Relaxed structures: TiZr2N3

In TiZr2N3, every Ti atom was replaced by V, Nb or Ru. Each began in the structure of TiZr2N3, and the atoms and the lattice relaxed within its symmetry.

RuZr2N3 (P-3m1), held on the lattice of TiZr2N3, relaxed in PBE (Quantum ESPRESSO):
{"group": "P-3m1", "cell": {"a": 3.178, "c": 7.744}, "sites": [["N", "1a", 0, 0, 0], ["N", "2d", "1/3", "2/3", 0.6449], ["Ru", "1b", 0, 0, 0.5], ["Zr", "2d", "1/3", "2/3", 0.1838]]}
